Relaxed structures: CsRbK2Pt2Te4

Biaxial strain was applied to CsRbK2Pt2Te4 in the (010) plane. Positive strain is tensile. Indices refer to the conventional cell of the ordered crystal (C2). The atoms and the rest of the lattice relaxed, so that the only stress is the imposed one.

CsRbK2Pt2Te4 (C2), -1% biaxial strain in the (010) plane, relaxed in HSE06:
{"group": "C2", "cell": {"a": 9.032, "b": 10.813, "c": 7.953, "beta": 116.22}, "sites": [["Cs", "2a", 0, 0.9976, 0], ["K", "2a", 0, 0.5917, 0], ["K", "2b", 0, 0.5871, 0.5], ["Pt", "4c", 0.0036, 0.2987, 0.7517], ["Rb", "2b", 0, 0.9983, 0.5], ["Te", "4c", 0.2144, 0.2939, 0.6037], ["Te", "4c", 0.2144, 0.3024, 0.1115]]}

CsRbK2Pt2Te4 (C2), -1% biaxial strain in the (010) plane, relaxed in PBEsol:
{"group": "C2", "cell": {"a": 8.846, "b": 10.672, "c": 7.916, "beta": 116.65}, "sites": [["Cs", "2a", 0, 0.9991, 0], ["K", "2a", 0, 0.59, 0], ["K", "2b", 0, 0.5851, 0.5], ["Pt", "4c", 0.0048, 0.2983, 0.7523], ["Rb", "2b", 0, 0.0011, 0.5], ["Te", "4c", 0.2193, 0.3022, 0.1148], ["Te", "4c", 0.2193, 0.2942, 0.6051]]}

CsRbK2Pt2Te4 (C2), -1% biaxial strain in the (010) plane, relaxed in r2SCAN:
{"group": "C2", "cell": {"a": 9.029, "b": 10.767, "c": 7.951, "beta": 116.22}, "sites": [["Cs", "2a", 0, 0.9989, 0], ["K", "2a", 0, 0.5913, 0], ["K", "2b", 0, 0.585, 0.5], ["Pt", "4c", 0.004, 0.2987, 0.7518], ["Rb", "2b", 0, 0.9993, 0.5], ["Te", "4c", 0.2164, 0.3031, 0.1128], ["Te", "4c", 0.2165, 0.2933, 0.6044]]}

CsRbK2Pt2Te4 (C2), -0.5% biaxial strain in the (010) plane, relaxed in HSE06:
{"group": "C2", "cell": {"a": 9.078, "b": 10.784, "c": 7.993, "beta": 116.22}, "sites": [["Cs", "2a", 0, 0.9964, 0], ["K", "2a", 0, 0.5921, 0], ["K", "2b", 0, 0.5878, 0.5], ["Pt", "4c", 0.0036, 0.2988, 0.7517], ["Rb", "2b", 0, 0.9976, 0.5], ["Te", "4c", 0.2127, 0.2943, 0.6028], ["Te", "4c", 0.2128, 0.3024, 0.1107]]}

CsRbK2Pt2Te4 (C2), -0.5% biaxial strain in the (010) plane, relaxed in PBEsol:
{"group": "C2", "cell": {"a": 8.891, "b": 10.64, "c": 7.956, "beta": 116.65}, "sites": [["Cs", "2a", 0, 0.9977, 0], ["K", "2a", 0, 0.5906, 0], ["K", "2b", 0, 0.5861, 0.5], ["Pt", "4c", 0.0048, 0.2983, 0.7523], ["Rb", "2b", 0, 0.0002, 0.5], ["Te", "4c", 0.2175, 0.2946, 0.6042], ["Te", "4c", 0.2175, 0.3022, 0.1138]]}

CsRbK2Pt2Te4 (C2), -0.5% biaxial strain in the (010) plane, relaxed in r2SCAN:
{"group": "C2", "cell": {"a": 9.074, "b": 10.735, "c": 7.991, "beta": 116.22}, "sites": [["Cs", "2a", 0, 0.9976, 0], ["K", "2a", 0, 0.5918, 0], ["K", "2b", 0, 0.5859, 0.5], ["Pt", "4c", 0.004, 0.2987, 0.7518], ["Rb", "2b", 0, 0.9984, 0.5], ["Te", "4c", 0.2148, 0.3031, 0.112], ["Te", "4c", 0.2148, 0.2937, 0.6035]]}

CsRbK2Pt2Te4 (C2), +0.5% biaxial strain in the (010) plane, relaxed in HSE06:
{"group": "C2", "cell": {"a": 9.169, "b": 10.729, "c": 8.073, "beta": 116.22}, "sites": [["Cs", "2a", 0, 0.994, 0], ["K", "2a", 0, 0.5927, 0], ["K", "2b", 0, 0.5891, 0.5], ["Pt", "4c", 0.0035, 0.299, 0.7517], ["Rb", "2b", 0, 0.9962, 0.5], ["Te", "4c", 0.2095, 0.2951, 0.6012], ["Te", "4c", 0.2096, 0.3023, 0.109]]}

CsRbK2Pt2Te4 (C2), +0.5% biaxial strain in the (010) plane, relaxed in PBEsol:
{"group": "C2", "cell": {"a": 8.98, "b": 10.577, "c": 8.036, "beta": 116.65}, "sites": [["Cs", "2a", 0, 0.995, 0], ["K", "2a", 0, 0.5917, 0], ["K", "2b", 0, 0.5878, 0.5], ["Pt", "4c", 0.0047, 0.2985, 0.7523], ["Rb", "2b", 0, 0.9984, 0.5], ["Te", "4c", 0.214, 0.2953, 0.6026], ["Te", "4c", 0.2141, 0.3021, 0.1121]]}

CsRbK2Pt2Te4 (C2), +0.5% biaxial strain in the (010) plane, relaxed in r2SCAN:
{"group": "C2", "cell": {"a": 9.166, "b": 10.672, "c": 8.071, "beta": 116.22}, "sites": [["Cs", "2a", 0, 0.9949, 0], ["K", "2a", 0, 0.5927, 0], ["K", "2b", 0, 0.5875, 0.5], ["Pt", "4c", 0.0039, 0.2989, 0.7519], ["Rb", "2b", 0, 0.9968, 0.5], ["Te", "4c", 0.2116, 0.2945, 0.6019], ["Te", "4c", 0.2116, 0.303, 0.1105]]}

CsRbK2Pt2Te4 (C2), +1% biaxial strain in the (010) plane, relaxed in HSE06:
{"group": "C2", "cell": {"a": 9.215, "b": 10.703, "c": 8.114, "beta": 116.22}, "sites": [["Cs", "2a", 0, 0.9929, 0], ["K", "2a", 0, 0.593, 0], ["K", "2b", 0, 0.5897, 0.5], ["Pt", "4c", 0.0035, 0.2991, 0.7517], ["Rb", "2b", 0, 0.9956, 0.5], ["Te", "4c", 0.2079, 0.2954, 0.6005], ["Te", "4c", 0.208, 0.3023, 0.1082]]}

CsRbK2Pt2Te4 (C2), +1% biaxial strain in the (010) plane, relaxed in PBEsol:
{"group": "C2", "cell": {"a": 9.025, "b": 10.547, "c": 8.076, "beta": 116.65}, "sites": [["Cs", "2a", 0, 0.9937, 0], ["K", "2a", 0, 0.5922, 0], ["K", "2b", 0, 0.5886, 0.5], ["Pt", "4c", 0.0047, 0.2986, 0.7523], ["Rb", "2b", 0, 0.9976, 0.5], ["Te", "4c", 0.2123, 0.2957, 0.6018], ["Te", "4c", 0.2124, 0.3021, 0.1112]]}

CsRbK2Pt2Te4 (C2), +1% biaxial strain in the (010) plane, relaxed in r2SCAN:
{"group": "C2", "cell": {"a": 9.211, "b": 10.644, "c": 8.112, "beta": 116.22}, "sites": [["Cs", "2a", 0, 0.9937, 0], ["K", "2a", 0, 0.5931, 0], ["K", "2b", 0, 0.5882, 0.5], ["Pt", "4c", 0.0039, 0.299, 0.7518], ["Rb", "2b", 0, 0.9961, 0.5], ["Te", "4c", 0.21, 0.2949, 0.6011], ["Te", "4c", 0.2101, 0.3029, 0.1097]]}

CsRbK2Pt2Te4 (C2), +1% biaxial strain in the (010) plane, other dimensions held, relaxed in HSE06:
{"group": "C2", "cell": {"a": 9.215, "b": 10.756, "c": 8.114, "beta": 116.22}, "sites": [["Cs", "2a", 0, 0.9934, 0], ["K", "2a", 0, 0.5925, 0], ["K", "2b", 0, 0.5891, 0.5], ["Pt", "4c", 0.0034, 0.2992, 0.7516], ["Rb", "2b", 0, 0.9961, 0.5], ["Te", "4c", 0.2079, 0.2954, 0.6006], ["Te", "4c", 0.2081, 0.3023, 0.1082]]}

CsRbK2Pt2Te4 (C2), +1% biaxial strain in the (010) plane, other dimensions held, relaxed in PBEsol:
{"group": "C2", "cell": {"a": 9.025, "b": 10.607, "c": 8.076, "beta": 116.65}, "sites": [["Cs", "2a", 0, 0.9944, 0], ["K", "2a", 0, 0.5916, 0], ["K", "2b", 0, 0.588, 0.5], ["Pt", "4c", 0.0046, 0.2986, 0.7522], ["Rb", "2b", 0, 0.9981, 0.5], ["Te", "4c", 0.2124, 0.2957, 0.6019], ["Te", "4c", 0.2125, 0.302, 0.1111]]}

CsRbK2Pt2Te4 (C2), +1% biaxial strain in the (010) plane, other dimensions held, relaxed in r2SCAN:
{"group": "C2", "cell": {"a": 9.211, "b": 10.704, "c": 8.112, "beta": 116.22}, "sites": [["Cs", "2a", 0, 0.9944, 0], ["K", "2a", 0, 0.5924, 0], ["K", "2b", 0, 0.5876, 0.5], ["Pt", "4c", 0.0038, 0.2991, 0.7518], ["Rb", "2b", 0, 0.9967, 0.5], ["Te", "4c", 0.21, 0.2949, 0.6012], ["Te", "4c", 0.2101, 0.3029, 0.1096]]}
